Computed properties of IrCo7 (Fm-3m)

The starting structure is a calculated one from the Alexandria database (agm003261421).

VASP relaxed the cell in r2SCAN, with PBE PAW potentials (Co, Ir), a 450 eV cutoff, Gaussian smearing of 0.1 eV. That geometry also served for LDA (VASP). A copy was also relaxed with PBEsol (Quantum ESPRESSO) and the machine-learned potential SevenNet-0.

Computing times, on virtual CPUs of a shared AMD EPYC server
Method | k-points | One run
r2SCAN (VASP) | 9×9×9 | not given
r2SCAN (GPAW) | 9×9×9 | 7.9 min on 8 CPUs
PBEsol (Quantum ESPRESSO) | 9×9×9 | not given
LDA (VASP) | 9×9×9 | not given
MS-B86bl (VASP) | 9×9×9 | not given
RPA@PBEsol (VASP) | n/a | not given
SevenNet-0 | n/a | under 1 s on 1 CPU
PBEsol+DMFT (w2dynamics) | 14×14×14 | not given
One run is the wall time to compute the 8-atom cell from scratch, at fixed geometry with those k-points, plus any analysis of its bands, orbitals and charges, which differs between methods. The RPA's time for a cell covers about twenty starts of its program, on the primitive cell and several k-meshes, which count as one run. DMFT's k-points and times are for primitive cells, which can have fewer atoms, and one run covers its bands and all the iterations of its loop.

r2SCAN tends to overstate a metal's moments. The density of states is a broadened average over interpolated bands, and can be 20% or more from the value at the Fermi level itself. Bulk IrCo7 was computed with parallel spins. At its relaxed geometry under PBEsol, one antiparallel start ends about 100 meV per magnetic atom higher, and no other order was tried.

data_IrCo7
_symmetry_space_group_name_H-M 'Fm-3m'
_symmetry_Int_Tables_number 225
_cell_length_a 7.169
_cell_length_b 7.169
_cell_length_c 7.169
_cell_angle_alpha 90
_cell_angle_beta 90
_cell_angle_gamma 90
loop_
_atom_site_label
_atom_site_fract_x
_atom_site_fract_y
_atom_site_fract_z
Co1 0 0 0
Co2 0 0.25 0.25
Ir1 0 0 0.5

Property | Method and value
Formation energy (eV/atom) | r2SCAN gives −0.017, PBEsol gives 0.045, SevenNet-0 gives 0.029
Spin moment per atom (μB) | r2SCAN gives 1.77, PBEsol gives 1.53, LDA gives 1.35
Volume per atom (Å³) | r2SCAN gives 11.52, PBEsol gives 11.00, SevenNet-0 gives 11.15
Bulk modulus (GPa) | SevenNet-0 gives 166
Density of states at E_F (states/eV per atom) | r2SCAN gives 0.70, PBEsol gives 1.27, LDA gives 1.54

It has no band gap in r2SCAN, and the states at the Fermi level are mainly Co d. Dynamical mean-field theory (PBEsol+DMFT in w2dynamics; U = 7.3 eV and J = 0.88 eV on Co d) describes the paramagnet at 600 K. Such results depend on U and J. The paramagnet is a Fermi liquid. It has a mass enhancement of 2.2 and unscreened d moments of up to 1.0 μB.

At 0 K, SevenNet-0 finds no imaginary vibration in a supercell of 64 atoms. The RPA's numerical error is about 5 meV per atom in a crystal with a clear gap and 15 in one without (40 in a magnetic metal), or at times three times that, so it doesn't resolve smaller differences. Its formation energies count from magnetic elements whose own energies can be 0.1 to 0.2 eV per atom off. In RPA@PBEsol (VASP), at the r2SCAN geometry and so with some strain energy, this crystal's formation energy from the elements is −0.009 eV/atom.